Trigonal Pt6Ga8Si from first principles

The starting structure is a calculated one from the Alexandria database (agm006041925).

Method
We optimised the atoms and lattice with plane-wave r2SCAN in our DFT code, keeping the symmetry. For comparison we relaxed it with PBEsol (our DFT code) and the machine-learned potential PET-MAD-S 1.6.

Computing times, on virtual CPUs of a shared AMD EPYC server
Method | k-points | One run
r2SCAN (our DFT code) | 6×6×6 | 2.4 min on 1 CPU
r2SCAN (VASP) | 6×6×6 | not given
PBEsol (our DFT code) | 6×6×6 | 84 s on 1 CPU
MS0 (VASP) | 6×6×6 | not given
r2SCAN+SOC (our DFT code) | 6×6×6 | 2.2 min on 4 CPUs
HSE12s (our DFT code) | 6×6×6 | 2.4 min on 12 CPUs
HSE06 (our DFT code) | 6×6×6 | 2.1 min on 12 CPUs
PET-MAD-S 1.6 | n/a | under 1 s on 1 CPU
One run is the wall time to compute the 15-atom cell from scratch, at fixed geometry with those k-points, plus any analysis of its bands, orbitals and charges, which differs between methods.

The density of states is a broadened average over interpolated bands, and can be 20% or more from the value at the Fermi level itself.

Properties
Property | r2SCAN | PBEsol | PET-MAD-S 1.6
Formation energy (eV/atom) | −0.615 | −0.600 | −0.633
Volume per atom (Å³) | 16.26 | 16.15 | 16.25
Bulk modulus (GPa) | n/a | 155 | 143
Density of states within 0.4 eV of E_F (states/eV per atom) | 0.20 | 0.20 | n/a
Highest phonon at Γ (cm⁻¹) | n/a | 322 | 309

It has no band gap in r2SCAN. It has none in HSE12s or HSE06 either.

Stability
At 0 K, PBEsol finds no imaginary vibration at the zone centre.

Structure
Trigonal, R-3 (No. 148, hexagonal axes), with a = 7.298 Å, c = 15.861 Å
Si 3a (0, 0, 0)
Ga 6c (0, 0, 0.3338), 18f (0.0065, 0.3306, 0.2136)
Pt 18f (0.0008, 0.3233, 0.0548)